Relaxed structures from a DFT study of Si on O's site in SrTiO3 (Pm-3m)

They can include metastable forms and reference structures, such as a clean host or a free molecule. Learned potentials proposed many of the starting structures, and made any amorphous part.

A periodic cell (77 O, 1 Si, 26 Sr and 26 Ti atoms, charge +2), relaxed in r2SCAN:
130
Lattice="11.72 3.9067 0 0 11.72 -3.9067 3.9067 0 11.72" pbc="T T T"
O 2.04 7.796 -1.968
Ti 9.785 9.747 -1.991
Ti 1.978 9.789 -1.961
O 3.944 9.797 -2.039
Ti 5.853 9.831 -2.004
O 5.963 11.748 -2.002
O 9.713 11.795 -1.954
Ti 9.837 13.638 -1.954
O 7.875 13.903 -2.009
O 7.824 9.778 -1.907
O 2.015 11.666 -1.93
O 11.756 13.603 -1.886
Sr 7.694 8.008 -0.161
Sr 7.768 3.841 -0.091
O 9.318 5.972 -0.138
Sr 11.732 7.878 -0.073
O 5.825 1.975 -0.003
Sr 3.895 3.915 -0.029
O 1.815 5.857 -0.002
O 6.057 5.858 -0.021
Sr 3.915 7.831 -0.032
O 2.031 9.706 0.027
O 5.781 9.799 -0.018
O 9.867 9.808 -0.036
Sr 3.935 11.703 0.008
Sr 11.755 11.7 -0.014
Sr 7.83 11.756 -0.032
O 9.762 13.749 -0.009
O 1.947 1.911 0.058
Ti 9.279 6.139 1.642
O 3.869 5.903 1.773
O 7.784 9.96 1.845
Ti 5.911 2.007 1.949
O 5.679 3.899 1.929
O 10.219 4.159 1.874
Ti 1.946 5.848 1.93
O 5.971 7.805 1.917
O 9.411 7.925 1.876
Ti 5.893 9.773 1.934
Ti 9.764 9.859 1.931
O 9.831 11.748 1.9
Ti 2.07 1.93 1.952
O 1.928 3.858 1.963
Ti 5.798 5.858 1.968
O 1.89 7.778 1.997
Ti 2.022 9.703 2.003
O 3.92 9.661 2.035
O 11.683 9.674 2.037
O 2.037 11.695 1.965
O 5.748 11.734 1.976
O 7.826 13.615 2.028
Ti 9.754 13.68 1.986
O 11.738 13.651 2
O 3.944 1.851 2.064
Si 11.274 5.445 2.348
O 7.657 5.594 2.324
O 10.322 5.864 3.707
O 5.977 1.939 3.903
Sr 3.906 3.902 3.92
O 2.073 5.842 3.91
O 5.592 5.892 3.908
Sr 3.908 7.817 3.932
Sr 7.778 7.894 3.945
O 5.946 9.752 3.897
O 9.677 9.809 3.876
Sr 3.92 11.697 3.881
Sr 7.785 11.739 3.913
Sr 11.728 11.747 3.911
O 9.79 13.666 3.915
O 13.656 13.678 3.929
O 1.921 1.978 3.95
Sr 7.84 3.82 3.99
Sr 11.788 7.979 4.001
Sr 11.861 3.615 4.197
O 7.863 5.896 5.551
Ti 5.835 1.939 5.845
O 3.935 2.041 5.773
O 5.939 3.915 5.842
O 9.767 3.913 5.835
Ti 5.901 5.851 5.813
Ti 13.676 5.857 5.829
O 9.834 7.807 5.769
O 3.925 9.804 5.8
Ti 5.88 9.759 5.844
Ti 9.777 9.8 5.833
O 11.723 9.844 5.761
O 5.895 11.723 5.843
Ti 9.804 5.877 5.905
O 5.856 7.808 5.866
O 13.622 7.833 5.898
O 7.825 9.732 5.92
Ti 13.725 9.776 5.87
O 9.718 11.73 5.86
O 13.732 11.741 5.862
O 11.728 13.634 5.909
Ti 9.74 13.683 5.863
Ti 13.674 13.659 5.865
O 3.92 5.827 6.012
O 11.748 5.804 6.048
Sr 3.975 11.61 7.646
O 9.555 5.884 7.74
O 5.779 1.973 7.837
Sr 3.93 3.92 7.784
Sr 7.813 3.898 7.831
Sr 11.726 3.867 7.828
O 6.044 5.843 7.793
O 13.867 5.857 7.801
Sr 3.949 7.809 7.795
Sr 7.822 7.848 7.808
Sr 11.725 7.86 7.777
O 5.813 9.763 7.806
O 9.845 9.756 7.781
O 13.572 9.839 7.805
Sr 7.822 11.727 7.788
Sr 11.734 11.722 7.792
O 13.754 13.738 7.822
O 11.692 5.896 9.456
Ti 13.658 5.847 9.649
O 3.918 5.928 9.627
O 9.813 3.909 9.73
Ti 5.898 5.889 9.732
O 9.749 7.819 9.745
O 13.708 7.852 9.703
Ti 5.827 1.971 9.752
O 7.794 1.998 9.764
O 5.808 3.9 9.791
O 13.636 3.93 9.768
Ti 9.796 5.888 9.782
O 3.873 1.932 9.925
O 7.83 5.805 9.903

A periodic cell (77 O, 1 Si, 26 Sr and 26 Ti atoms, charge +4), relaxed in r2SCAN:
130
Lattice="11.72 3.9067 0 0 11.72 -3.9067 3.9067 0 11.72" pbc="T T T"
O 9.857 11.722 -2.052
Ti 1.963 9.718 -1.952
O 3.88 9.684 -1.955
Ti 9.764 9.771 -1.961
O 7.796 9.865 -1.952
O 2.029 11.741 -2.049
O 7.794 13.52 -2.002
Ti 9.78 13.597 -1.968
O 1.865 7.815 -1.893
Ti 5.846 9.796 -1.949
O 5.687 11.733 -1.912
O 11.696 13.795 -1.946
Sr 11.763 7.944 -0.335
Sr 7.709 3.765 -0.126
Sr 3.933 3.899 -0.092
O 9.434 5.663 -0.052
O 2.008 2.081 0.025
O 1.894 5.725 0.012
O 5.949 5.898 -0.006
Sr 3.91 7.834 -0.021
Sr 7.788 7.849 -0.048
O 5.846 9.71 -0.004
O 1.956 9.822 -0.005
O 9.805 9.845 -0.025
Sr 3.94 11.679 0.033
Sr 7.806 11.699 -0.001
Sr 11.718 11.738 -0.024
O 9.72 13.558 -0.012
O 10.208 7.69 1.678
Ti 9.393 5.635 1.753
Ti 2.126 1.846 1.904
Ti 5.918 1.953 1.941
O 6.048 3.909 1.888
O 3.824 5.529 1.893
O 2.135 7.778 1.881
O 7.844 9.505 1.921
O 5.99 11.69 1.901
O 11.705 13.53 1.916
Ti 9.76 13.694 1.925
O 3.895 2.223 2.012
Ti 5.711 5.82 1.992
Ti 1.881 5.972 1.964
O 5.613 7.776 1.973
Ti 5.862 9.716 1.955
Ti 1.962 9.809 1.964
Ti 9.788 9.84 1.958
O 3.899 9.893 1.966
O 11.707 10.034 1.978
O 9.577 11.695 2.016
O 9.551 3.876 2.089
O 7.731 6.094 2.196
Si 11.451 6.658 2.177
O 12.836 7.583 2.166
O 10.545 6.112 3.509
O 1.872 1.843 3.893
O 5.886 1.983 3.898
Sr 11.739 3.831 3.929
O 5.683 5.797 3.897
O 1.98 5.877 3.912
Sr 3.901 7.843 3.946
O 9.776 9.658 3.892
O 5.888 9.801 3.897
Sr 3.909 11.708 3.887
Sr 7.781 11.725 3.9
Sr 11.701 11.776 3.947
O 13.64 13.576 3.891
O 9.787 13.76 3.87
Sr 7.726 3.814 3.954
Sr 3.914 3.913 3.998
Sr 7.797 7.901 3.979
Sr 11.793 8.099 4.419
O 7.869 5.814 5.568
O 9.858 3.935 5.672
O 3.901 1.847 5.786
Ti 5.861 1.915 5.847
Ti 5.922 5.859 5.844
Ti 13.677 5.86 5.82
O 5.924 7.812 5.802
O 3.905 9.741 5.835
O 9.745 11.732 5.756
Ti 9.737 13.68 5.822
O 7.801 2.048 5.898
O 5.804 3.905 5.904
O 13.55 3.889 5.934
O 9.724 7.814 5.898
O 13.766 7.817 5.857
Ti 5.849 9.758 5.864
O 7.804 9.827 5.869
Ti 9.735 9.823 5.891
Ti 13.761 9.843 5.933
O 5.803 11.728 5.936
O 13.675 11.737 5.93
O 11.697 13.681 5.864
Ti 13.675 13.692 5.854
O 3.93 5.933 5.956
Ti 9.797 5.874 5.978
O 11.726 5.952 6.008
O 11.711 9.855 5.959
Sr 3.911 11.68 7.749
O 5.766 1.878 7.813
Sr 3.925 3.906 7.76
Sr 7.787 3.874 7.809
Sr 11.714 3.886 7.804
O 9.59 5.774 7.767
O 6.021 5.925 7.779
O 13.785 5.903 7.808
Sr 3.953 7.81 7.818
Sr 7.832 7.844 7.829
O 5.833 9.708 7.814
O 13.644 9.71 7.824
O 9.729 9.836 7.814
Sr 7.832 11.69 7.754
Sr 11.716 11.713 7.791
O 9.694 13.617 7.794
O 13.675 13.775 7.806
Sr 11.741 7.86 7.88
O 11.678 5.81 9.571
Ti 5.85 1.932 9.735
O 7.782 1.918 9.699
O 5.893 3.913 9.655
O 13.693 3.892 9.651
O 3.918 5.825 9.654
Ti 13.66 5.841 9.667
Ti 5.908 5.854 9.739
O 9.822 7.815 9.69
O 9.703 3.907 9.792
O 7.812 5.935 9.849
Ti 9.786 5.879 9.822
O 13.591 7.807 9.826
O 3.866 1.982 9.886

A periodic cell (77 O, 1 Si, 26 Sr and 26 Ti atoms, charge +3, atomic moments summing to 0.8 μB), relaxed in r2SCAN:
130
Lattice="11.72 3.9067 0 0 11.72 -3.9067 3.9067 0 11.72" pbc="T T T"
O 2.071 7.819 -1.962
Ti 9.78 9.74 -1.985
Ti 1.962 9.793 -1.959
Ti 5.849 9.839 -1.999
O 3.922 9.898 -2.024
O 6.008 11.763 -1.992
O 9.667 11.791 -1.985
Ti 9.834 13.609 -1.957
O 7.878 13.946 -2.012
O 7.818 9.751 -1.927
O 1.861 11.713 -1.933
O 11.745 13.555 -1.888
Sr 7.695 7.992 -0.169
Sr 7.75 3.843 -0.114
O 9.355 5.915 -0.109
Sr 11.744 7.897 -0.09
O 1.967 1.947 0.05
O 5.823 1.97 -0.009
Sr 3.901 3.927 -0.041
O 1.836 5.854 -0.005
O 6.05 5.874 -0.021
Sr 3.904 7.843 -0.032
O 2.025 9.731 0.024
O 5.794 9.799 -0.019
O 9.853 9.828 -0.033
Sr 3.929 11.696 0.02
Sr 7.823 11.743 -0.017
Sr 11.753 11.693 -0.003
O 9.756 13.74 -0.017
Ti 9.284 6.105 1.66
O 3.881 5.931 1.785
Ti 2.125 1.953 1.934
Ti 5.95 2.009 1.949
O 5.666 3.905 1.919
O 10.344 4.198 1.905
Ti 1.935 5.86 1.929
O 5.984 7.803 1.923
O 9.45 7.887 1.855
Ti 5.889 9.768 1.935
O 7.795 9.934 1.86
Ti 9.756 9.858 1.93
O 9.83 11.744 1.92
O 1.977 3.869 1.977
Ti 5.772 5.862 1.962
O 1.889 7.782 1.974
Ti 2.02 9.705 2.01
O 3.923 9.661 2.025
O 11.693 9.663 2.017
O 2.029 11.695 1.986
O 5.76 11.731 1.962
O 7.823 13.619 2.023
O 11.735 13.65 2.003
Ti 9.745 13.679 1.99
O 3.949 1.821 2.054
O 7.686 5.585 2.295
Si 11.335 5.468 2.4
O 10.371 5.916 3.688
O 1.862 1.945 3.927
O 5.976 1.955 3.897
Sr 3.912 3.915 3.926
O 2.065 5.873 3.909
O 5.624 5.885 3.901
Sr 3.911 7.821 3.936
Sr 7.775 7.904 3.943
O 5.934 9.764 3.896
O 9.7 9.786 3.872
Sr 3.916 11.702 3.881
Sr 7.783 11.739 3.911
Sr 11.726 11.755 3.912
O 13.665 13.65 3.93
O 9.787 13.69 3.907
Sr 7.82 3.816 4.006
Sr 11.8 8.018 4.015
Sr 11.852 3.579 4.212
O 7.872 5.903 5.554
O 3.924 2.03 5.745
Ti 5.826 1.94 5.844
O 9.768 3.921 5.812
Ti 5.904 5.858 5.817
Ti 13.659 5.859 5.824
O 9.839 7.812 5.784
O 3.927 9.813 5.808
Ti 5.878 9.767 5.842
Ti 9.773 9.8 5.833
O 11.727 9.857 5.782
O 5.903 11.733 5.85
O 9.708 11.737 5.835
O 5.935 3.918 5.851
Ti 9.798 5.88 5.929
O 5.857 7.816 5.856
O 13.63 7.833 5.865
O 7.826 9.735 5.902
Ti 13.728 9.787 5.872
O 13.742 11.746 5.902
O 11.728 13.633 5.901
Ti 9.739 13.685 5.861
Ti 13.675 13.665 5.869
O 3.927 5.834 5.991
O 11.745 5.803 6.05
Sr 3.981 11.62 7.639
O 9.561 5.882 7.747
O 5.764 1.966 7.827
Sr 3.931 3.932 7.779
Sr 7.803 3.902 7.833
Sr 11.725 3.868 7.833
O 6.038 5.87 7.791
O 13.866 5.889 7.797
Sr 3.957 7.814 7.792
Sr 7.819 7.864 7.811
Sr 11.724 7.871 7.775
O 5.822 9.776 7.81
O 9.82 9.778 7.782
O 13.598 9.803 7.808
Sr 7.831 11.729 7.767
Sr 11.73 11.71 7.775
O 13.746 13.785 7.828
O 11.694 5.931 9.481
Ti 13.66 5.849 9.642
O 3.919 5.964 9.648
Ti 5.827 1.978 9.745
O 7.793 2.017 9.746
O 9.82 3.921 9.734
O 13.628 3.933 9.731
Ti 5.897 5.896 9.73
O 9.706 7.837 9.739
O 13.73 7.847 9.743
O 5.796 3.914 9.766
Ti 9.786 5.892 9.787
O 3.876 1.928 9.928
O 7.83 5.802 9.893

A periodic cell (77 O, 1 Si, 26 Sr and 26 Ti atoms, charge +6), relaxed in r2SCAN:
130
Lattice="11.72 3.9067 0 0 11.72 -3.9067 3.9067 0 11.72" pbc="T T T"
O 2.235 11.721 -2.082
O 3.943 9.646 -1.954
Ti 2.038 9.769 -1.972
Ti 5.857 9.759 -1.995
O 7.818 9.797 -1.99
Ti 9.722 9.782 -2.049
O 9.771 11.714 -1.988
O 7.784 13.527 -1.976
Ti 9.765 13.579 -1.964
O 1.978 7.832 -1.893
O 5.747 11.709 -1.891
O 11.708 13.734 -1.916
Sr 11.807 8.554 -0.225
Sr 7.741 3.778 -0.053
Sr 7.808 7.884 -0.071
Sr 3.916 3.957 -0.028
O 2.088 5.887 0.007
O 5.803 5.928 0
Sr 3.907 7.811 0.006
O 5.895 9.705 -0.003
O 1.965 9.838 -0.01
O 9.737 9.834 0.009
Sr 3.975 11.64 0.029
Sr 7.787 11.706 -0.041
Sr 11.771 11.862 -0.044
O 9.701 13.607 0.005
O 1.599 2.364 0.163
Si 11.706 6.035 0.399
O 10.377 6.939 0.83
O 11.703 5.152 1.742
O 7.893 6.117 1.846
Ti 5.931 1.917 1.897
O 3.913 2.13 1.915
O 6.021 3.917 1.88
Ti 5.832 5.837 1.934
O 2.013 7.819 1.933
O 7.866 9.544 1.948
Ti 1.979 9.733 1.937
Ti 5.894 9.705 1.927
O 11.688 9.837 1.907
Ti 9.752 9.98 1.941
O 5.96 11.708 1.912
O 11.683 13.608 1.938
Ti 9.751 13.769 1.935
O 9.464 3.873 1.951
O 3.924 5.733 2.012
Ti 1.977 5.827 1.961
O 5.755 7.805 2.034
O 3.914 9.826 1.954
Ti 2.143 1.904 2.075
O 1.797 3.907 2.134
Ti 9.629 5.66 2.135
O 9.623 11.751 2.08
O 9.792 9.526 3.831
Sr 3.919 11.615 3.84
O 1.871 1.846 3.891
O 5.859 2.004 3.908
Sr 3.95 3.929 3.935
O 5.946 5.767 3.883
O 9.892 6.054 3.852
Sr 3.917 7.798 3.89
Sr 7.78 7.825 3.943
O 13.664 9.85 3.911
O 5.894 9.864 3.903
Sr 11.755 11.733 3.876
Sr 7.759 11.753 3.902
O 13.633 13.655 3.902
O 9.715 13.797 3.907
Sr 7.731 3.808 3.969
Sr 11.769 3.826 3.955
Sr 11.796 7.877 3.998
O 9.83 3.928 5.73
O 9.738 11.702 5.696
O 3.892 1.878 5.795
Ti 5.843 1.914 5.804
Ti 5.909 5.842 5.804
O 7.861 5.795 5.833
Ti 13.688 5.826 5.832
O 3.926 5.901 5.845
O 5.921 7.804 5.751
O 13.725 7.798 5.804
O 3.889 9.666 5.782
Ti 5.918 9.723 5.797
O 11.71 9.73 5.832
O 7.812 9.803 5.824
Ti 9.795 9.777 5.798
Ti 13.704 9.773 5.807
Ti 13.674 13.626 5.805
Ti 9.804 13.678 5.809
O 11.68 13.658 5.846
O 7.772 2.038 5.939
O 5.809 3.901 5.931
O 13.607 3.904 5.92
O 11.749 5.91 5.907
O 13.615 11.708 5.886
Ti 9.799 5.9 5.95
O 9.726 7.803 5.953
O 5.771 11.758 6.028
Sr 3.926 3.987 7.722
Sr 3.946 11.151 7.707
Sr 7.805 3.939 7.795
Sr 11.717 3.852 7.78
O 9.85 5.758 7.826
O 13.805 5.867 7.842
O 5.927 5.951 7.774
Sr 3.927 7.746 7.75
Sr 7.839 7.845 7.778
Sr 11.7 7.876 7.757
O 5.868 9.636 7.807
O 13.651 9.727 7.785
O 9.77 9.839 7.781
Sr 7.892 11.651 7.751
Sr 11.726 11.698 7.751
O 9.745 13.579 7.794
O 13.651 13.643 7.813
O 5.636 1.876 7.908
Ti 13.588 5.851 9.62
O 3.925 6.019 9.635
Ti 5.887 1.966 9.725
O 5.734 3.926 9.693
Ti 5.916 5.948 9.655
O 7.844 5.858 9.702
O 9.851 7.788 9.672
O 7.703 1.967 9.842
O 9.757 3.897 9.845
O 13.647 3.904 9.804
Ti 9.743 5.868 9.796
O 13.743 7.801 9.788
O 11.794 5.848 9.962
O 15.344 5.693 10.554

A periodic cell (78 O, 26 Sr and 26 Ti atoms), relaxed in r2SCAN:
130
Lattice="11.72 3.9067 0 0 11.72 -3.9067 3.9067 0 11.72" pbc="T T T"
Ti 1.946 9.761 -1.964
Ti 5.858 9.766 -1.968
Ti 9.764 9.767 -1.966
O 2.014 11.718 -2.04
O 9.831 11.713 -2.041
Ti 9.762 13.679 -1.966
O 3.901 9.7 -1.948
O 7.809 9.83 -1.944
O 7.811 13.601 -1.947
O 11.715 13.738 -1.94
O 1.88 7.813 -1.848
O 5.792 11.719 -1.847
O 1.947 2.046 0.011
Sr 3.898 3.907 -0.004
Sr 7.81 3.907 -0.009
O 1.942 5.761 0.01
O 9.763 5.759 0.008
O 5.856 5.955 0.01
Sr 3.902 7.813 -0.01
Sr 7.813 7.813 -0.008
Sr 11.719 7.815 -0.005
O 5.857 9.666 0.008
O 1.952 9.863 0.011
O 9.765 9.86 0.01
Sr 3.904 11.714 -0.008
Sr 7.812 11.718 -0.008
Sr 11.715 11.72 -0.006
O 9.76 13.571 0.01
Ti 5.857 1.95 1.942
Ti 1.95 1.951 1.942
O 5.922 3.904 1.866
Ti 1.951 5.861 1.943
Ti 5.859 5.86 1.941
Ti 9.764 5.861 1.942
O 2.014 7.81 1.866
O 9.827 7.809 1.864
Ti 1.949 9.766 1.943
Ti 5.858 9.765 1.94
Ti 9.764 9.767 1.944
O 5.923 11.718 1.864
Ti 9.764 13.676 1.942
O 3.903 2.016 1.962
O 3.9 5.792 1.96
O 11.714 5.79 1.963
O 7.809 5.926 1.965
O 7.809 9.699 1.962
O 3.903 9.83 1.965
O 11.714 9.829 1.966
O 11.716 13.604 1.963
O 1.883 3.904 2.061
O 9.696 3.903 2.059
O 5.791 7.812 2.059
O 9.699 11.717 2.062
O 1.947 1.852 3.917
O 5.857 2.049 3.915
Sr 3.906 3.906 3.897
Sr 7.807 3.908 3.9
Sr 11.717 3.902 3.9
O 5.851 5.763 3.917
O 9.766 5.954 3.915
Sr 3.904 7.813 3.903
Sr 7.809 7.814 3.898
Sr 11.719 7.815 3.9
O 9.76 9.665 3.918
O 5.861 9.863 3.916
O 13.669 9.865 3.916
Sr 3.904 11.714 3.901
Sr 7.81 11.718 3.901
Sr 11.715 11.718 3.902
O 13.666 13.57 3.916
O 9.765 13.768 3.917
Ti 5.859 1.949 5.847
O 9.826 3.903 5.774
Ti 5.86 5.856 5.847
Ti 9.766 5.864 5.848
Ti 13.675 5.856 5.848
O 5.921 7.812 5.775
O 13.735 7.811 5.769
Ti 5.856 9.764 5.85
Ti 9.766 9.768 5.848
O 9.831 11.715 5.772
Ti 9.76 13.676 5.849
Ti 13.669 13.671 5.849
O 3.902 1.884 5.868
O 7.809 2.016 5.871
O 7.807 5.79 5.865
O 3.902 5.926 5.872
O 11.713 5.924 5.87
O 3.902 9.698 5.867
O 11.716 9.693 5.869
O 7.808 9.833 5.873
Ti 13.675 9.763 5.851
O 11.717 13.738 5.871
O 5.79 3.903 5.966
O 13.605 3.905 5.969
O 9.693 7.809 5.967
O 5.79 11.718 5.965
O 13.603 11.718 5.97
O 5.859 1.852 7.822
Sr 3.904 3.906 7.811
Sr 7.81 3.908 7.806
Sr 11.717 3.91 7.808
O 9.755 5.76 7.824
O 5.859 5.954 7.823
O 13.668 5.959 7.821
Sr 3.902 7.813 7.806
Sr 7.808 7.811 7.807
Sr 11.72 7.811 7.806
O 5.852 9.671 7.824
O 13.669 9.663 7.823
O 9.763 9.861 7.822
Sr 7.808 11.717 7.805
Sr 11.714 11.72 7.805
O 9.764 13.572 7.821
O 13.672 13.77 7.823
Sr 15.623 15.622 7.808
O 5.926 3.905 9.681
O 13.736 3.905 9.675
O 9.827 7.812 9.678
Ti 5.857 1.949 9.755
O 7.812 1.879 9.776
O 3.902 2.019 9.777
O 3.903 5.786 9.776
O 11.71 5.789 9.774
Ti 5.857 5.858 9.757
O 7.807 5.927 9.783
Ti 9.764 5.86 9.753
Ti 13.672 5.862 9.756
O 9.693 3.903 9.874
O 13.604 7.809 9.877

A periodic cell (77 O, 1 Si, 26 Sr and 26 Ti atoms, charge +5, atomic moments summing to 0.5 μB), relaxed in r2SCAN:
130
Lattice="11.72 3.9067 0 0 11.72 -3.9067 3.9067 0 11.72" pbc="T T T"
O 3.897 9.689 -1.957
O 7.816 13.554 -2.047
Ti 9.79 13.608 -1.954
O 1.893 7.803 -1.945
Ti 1.974 9.706 -1.944
Ti 5.846 9.797 -1.933
O 7.813 9.838 -1.921
Ti 9.773 9.761 -1.936
O 2.061 11.73 -1.936
O 5.731 11.734 -1.95
O 9.845 11.708 -1.919
O 11.711 13.757 -1.919
Sr 11.727 7.885 -0.202
Sr 7.753 3.821 -0.083
Sr 3.934 3.922 -0.098
Sr 7.743 7.854 -0.058
O 2.068 1.961 0.005
O 5.732 1.961 0.001
O 1.875 5.785 0.029
O 5.973 5.851 0.001
O 9.59 5.867 -0.01
Sr 3.895 7.819 -0.005
O 1.982 9.726 0.005
O 9.83 9.677 0.024
O 5.847 9.751 0.006
Sr 3.971 11.633 0.039
Sr 7.81 11.706 0
Sr 11.726 11.713 -0.006
O 9.691 13.647 -0.003
Ti 2.204 1.833 1.829
Ti 9.475 5.732 1.827
Ti 5.949 1.963 1.95
O 6.052 3.914 1.944
O 3.844 5.554 1.883
O 5.639 7.776 1.939
O 7.859 9.483 1.928
O 5.965 11.69 1.944
O 9.593 11.681 1.944
O 11.71 13.528 1.909
O 1.236 3.639 1.991
O 9.619 3.909 1.952
Ti 5.722 5.828 1.991
Ti 1.887 5.961 1.976
O 10.451 7.538 1.976
O 2.121 7.781 1.96
Ti 5.869 9.716 1.971
Ti 1.965 9.806 1.961
O 3.904 9.872 1.996
Ti 9.784 9.86 1.979
Ti 9.747 13.714 1.962
O 11.716 9.997 2.056
O 3.917 2.186 2.153
O 7.777 6.094 2.168
Si 11.702 6.517 2.615
O 10.449 5.886 3.636
O 12.962 5.9 3.653
O 5.985 1.939 3.899
Sr 7.772 3.834 3.949
O 2.017 5.83 3.922
O 5.707 5.852 3.904
Sr 3.908 7.847 3.946
O 9.733 9.737 3.918
O 5.91 9.751 3.905
Sr 3.919 11.686 3.899
Sr 7.788 11.731 3.902
O 9.827 13.687 3.89
O 13.618 13.7 3.895
Sr 11.718 3.698 3.974
Sr 3.926 3.974 4.015
Sr 7.781 7.894 3.999
Sr 11.712 11.819 3.961
Sr 11.736 8.291 4.385
O 3.844 1.884 5.601
O 7.871 5.814 5.595
Ti 5.846 1.928 5.819
O 9.85 3.915 5.784
O 13.567 3.918 5.777
O 3.91 9.764 5.821
O 9.724 11.742 5.846
O 13.702 11.744 5.841
O 5.812 3.898 5.864
Ti 5.933 5.86 5.858
Ti 13.638 5.881 5.949
O 5.915 7.81 5.865
O 9.739 7.819 5.855
O 13.713 7.816 5.863
Ti 5.84 9.759 5.869
O 7.8 9.808 5.909
Ti 9.705 9.845 5.924
Ti 13.773 9.859 5.945
O 5.826 11.722 5.866
Ti 9.728 13.695 5.852
O 11.703 13.674 5.92
Ti 13.664 13.693 5.871
O 7.799 2.027 5.952
O 3.936 5.908 5.968
Ti 9.813 5.89 5.977
O 11.717 9.902 5.973
O 11.719 5.95 6.107
Sr 3.912 11.633 7.738
O 5.684 1.921 7.788
Sr 3.93 3.933 7.8
Sr 7.8 3.894 7.81
Sr 11.704 3.889 7.836
O 9.586 5.835 7.785
O 13.849 5.82 7.784
O 6.018 5.865 7.795
Sr 3.95 7.813 7.836
Sr 7.819 7.829 7.845
O 5.816 9.771 7.826
O 9.745 9.785 7.831
O 13.662 9.79 7.837
Sr 7.835 11.667 7.75
Sr 11.721 11.717 7.809
O 13.724 13.67 7.814
Sr 11.711 7.892 7.893
O 7.782 1.944 9.645
O 11.717 5.825 9.6
Ti 5.839 1.933 9.69
O 5.887 3.9 9.723
O 3.923 5.822 9.691
Ti 13.664 5.856 9.74
O 9.82 7.811 9.745
O 13.624 7.801 9.723
O 9.735 3.91 9.757
O 13.683 3.911 9.775
Ti 5.882 5.839 9.763
Ti 9.772 5.882 9.82
O 3.883 1.965 9.895
O 7.82 5.907 9.878

A periodic cell (35 O, 1 Si, 12 Sr and 12 Ti atoms, charge +6), relaxed in HSE06:
60
Lattice="3.9067 7.8133 3.9067 3.9067 3.9067 -7.8133 -3.9067 7.8133 -3.9067" pbc="T T T"
O -0.064 9.839 -9.73
Ti 2.063 13.677 -9.621
O 1.854 9.82 -7.762
Sr -0.023 11.702 -7.836
O 1.928 13.644 -7.798
Si 3.873 6.004 -7.544
O 2.403 6.741 -7.245
O 3.882 5.305 -6.082
Ti 5.714 13.707 -5.985
O 0.025 6.06 -5.93
Ti -1.913 9.696 -5.914
O 3.779 9.776 -5.873
Ti 5.797 9.751 -5.869
Ti 1.905 10.032 -5.881
O 1.982 15.639 -5.857
O 5.843 15.631 -5.854
O 5.678 7.832 -5.751
O -0.072 9.682 -5.788
O 1.85 11.776 -5.782
Ti 1.867 13.779 -5.789
Ti 1.794 5.671 -5.729
O -2.09 7.873 -5.736
O 5.783 11.715 -5.739
O 3.903 13.669 -5.721
O 2.058 6.117 -4.021
O 1.922 9.636 -3.964
Sr 3.839 11.654 -3.95
Sr 3.891 15.688 -3.979
Sr -0.076 7.789 -3.863
Sr 3.957 7.876 -3.876
O 5.793 9.753 -3.853
Sr -0.13 11.773 -3.89
O 1.877 13.751 -3.896
O -2.317 10.138 -3.803
O 0.004 5.924 -2.096
Ti 1.982 9.697 -2.089
O 1.92 3.997 -2.045
Ti -2.013 5.918 -2.033
Ti 1.965 5.878 -2.005
O 3.891 5.965 -1.964
O -1.826 7.819 -2
O 3.853 9.674 -1.967
Ti 5.781 9.729 -1.972
O -0.047 9.886 -1.981
O 2.039 11.749 -2.018
O -0.058 13.553 -1.975
Ti 1.918 13.599 -2.022
O 1.858 7.871 -1.914
O 5.6 11.712 -1.922
O -0.227 1.81 -1.331
Sr -0.012 4.619 -0.186
Sr -0.036 15.091 -0.117
O 1.95 5.949 -0.007
Sr 3.823 7.785 0.027
Sr 0.027 7.894 -0.036
Sr -0.02 11.716 -0.024
Sr 3.776 11.694 0.033
O 1.905 13.609 -0.016
O 5.687 9.744 0.091
O 1.955 9.774 0.06

A periodic cell (35 O, 1 Si, 12 Sr and 12 Ti atoms, charge +5, net moment 1 μB), relaxed in HSE06:
60
Lattice="3.9067 7.8133 3.9067 3.9067 3.9067 -7.8133 -3.9067 7.8133 -3.9067" pbc="T T T"
O 0.013 9.822 -9.717
O 1.226 13.687 -8.171
O 2.071 9.709 -7.837
Sr 0.021 11.562 -7.729
Sr 3.909 15.679 -7.736
O 3.83 13.593 -6.074
Ti 1.684 5.712 -6.042
O 2.604 7.535 -5.905
O 5.141 7.534 -5.887
O 0.087 9.525 -5.914
Ti -1.949 9.738 -5.883
Ti 1.99 9.852 -5.88
O 1.838 11.694 -5.913
O 2.009 15.618 -5.877
O 5.796 15.604 -5.895
Ti 5.767 9.857 -5.793
O 3.899 9.959 -5.78
O -0.021 5.977 -5.697
Ti 1.941 13.714 -5.71
Si 3.878 6.538 -5.266
O 2.628 5.9 -4.249
Sr 0.037 11.718 -3.954
O 5.681 13.634 -3.962
Sr 0.102 7.793 -3.92
O -1.834 9.744 -3.932
O 5.893 9.714 -3.919
O 1.932 9.75 -3.886
Sr 3.822 11.713 -3.949
O 2.074 13.647 -3.929
Sr 3.885 15.659 -3.95
O 1.977 17.546 -3.907
Sr 3.914 8.197 -3.409
O 0.041 5.767 -2.167
Ti -1.713 9.619 -2.1
O 2.068 3.88 -2.027
Ti -1.861 5.83 -1.967
O -1.816 7.793 -1.982
O 1.885 7.79 -1.959
O 2.019 11.736 -1.962
O 5.83 11.71 -2.004
O -0.068 13.483 -2.033
O 1.808 15.587 -1.979
O -0.001 1.991 -1.922
Ti 5.984 9.792 -1.884
Ti 1.998 9.883 -1.906
Ti 1.809 13.685 -1.868
Ti 2.039 5.877 -1.815
O 3.913 5.948 -1.769
O 3.903 9.833 -1.841
O -0.007 9.95 -1.797
Sr 0.014 3.949 -0.229
O 1.84 5.777 -0.013
Sr 0.065 7.776 0.004
O 1.99 9.745 0.01
Sr 3.911 11.649 0.026
O 1.815 13.665 -0.013
Sr 3.896 7.858 0.08
O 2.026 7.766 1.939
Ti 1.916 9.798 1.879
Sr 3.889 7.78 3.85
